Relaxed structures: W3MoO12

Biaxial strain was applied to W3MoO12 in the (110) plane. Positive strain is tensile. The atoms and the rest of the lattice relaxed, so that the only stress is the imposed one.

W3MoO12 (P4/mmm), unstable to distortion according to a learned potential, relaxed in LDA (VASP):
{"group": "P4/mmm", "cell": {"a": 7.571, "c": 3.786}, "sites": [["Mo", "1a", 0, 0, 0], ["O", "1b", 0, 0, 0.5], ["O", "1d", 0.5, 0.5, 0.5], ["O", "2e", 0, 0.5, 0.5], ["O", "4l", 0, 0.2492, 0], ["O", "4n", 0.25, 0.5, 0], ["W", "1c", 0.5, 0.5, 0], ["W", "2f", 0, 0.5, 0]]}

W3MoO12 (P4/mmm), -2% biaxial strain in the (110) plane, relaxed in LDA (VASP):
{"group": "Cmmm", "cell": {"a": 10.493, "b": 10.88, "c": 3.71}, "sites": [["Mo", "2a", 0, 0, 0], ["O", "2c", 0, 0.5, 0.5], ["O", "2d", 0, 0, 0.5], ["O", "4f", 0.25, 0.25, 0.5], ["O", "8p", 0.1246, 0.1246, 0], ["O", "8p", 0.125, 0.375, 0], ["W", "2b", 0, 0.5, 0], ["W", "4e", 0.25, 0.25, 0]]}

W3MoO12 (P4/mmm), -1% biaxial strain in the (110) plane, relaxed in LDA (VASP):
{"group": "Cmmm", "cell": {"a": 10.6, "b": 10.793, "c": 3.748}, "sites": [["Mo", "2a", 0, 0, 0], ["O", "2c", 0, 0.5, 0.5], ["O", "2d", 0, 0, 0.5], ["O", "4f", 0.25, 0.25, 0.5], ["O", "8p", 0.1246, 0.1246, 0], ["O", "8p", 0.125, 0.375, 0], ["W", "2b", 0, 0.5, 0], ["W", "4e", 0.25, 0.25, 0]]}

W3MoO12 (P4/mmm), +1% biaxial strain in the (110) plane, relaxed in LDA (VASP):
{"group": "Cmmm", "cell": {"a": 10.622, "b": 10.814, "c": 3.824}, "sites": [["Mo", "2a", 0, 0, 0], ["O", "2c", 0, 0.5, 0.5], ["O", "2d", 0, 0, 0.5], ["O", "4f", 0.25, 0.25, 0.5], ["O", "8p", 0.1246, 0.1246, 0], ["O", "8p", 0.125, 0.375, 0], ["W", "2b", 0, 0.5, 0], ["W", "4e", 0.25, 0.25, 0]]}

W3MoO12 (P4/mmm), +2% biaxial strain in the (110) plane, relaxed in LDA (VASP):
{"group": "Cmmm", "cell": {"a": 10.539, "b": 10.921, "c": 3.862}, "sites": [["Mo", "2a", 0, 0, 0], ["O", "2c", 0, 0.5, 0.5], ["O", "2d", 0, 0, 0.5], ["O", "4f", 0.25, 0.25, 0.5], ["O", "8p", 0.1246, 0.1247, 0], ["O", "8p", 0.125, 0.375, 0], ["W", "2b", 0, 0.5, 0], ["W", "4e", 0.25, 0.25, 0]]}

W3MoO12 (P4/mmm), +2% biaxial strain in the (110) plane, other dimensions held, relaxed in LDA (VASP):
{"group": "Cmmm", "cell": {"a": 10.707, "b": 10.921, "c": 3.862}, "sites": [["Mo", "2a", 0, 0, 0], ["O", "2c", 0, 0.5, 0.5], ["O", "2d", 0, 0, 0.5], ["O", "4f", 0.25, 0.25, 0.5], ["O", "8p", 0.1247, 0.1247, 0], ["O", "8p", 0.125, 0.375, 0], ["W", "2b", 0, 0.5, 0], ["W", "4e", 0.25, 0.25, 0]]}
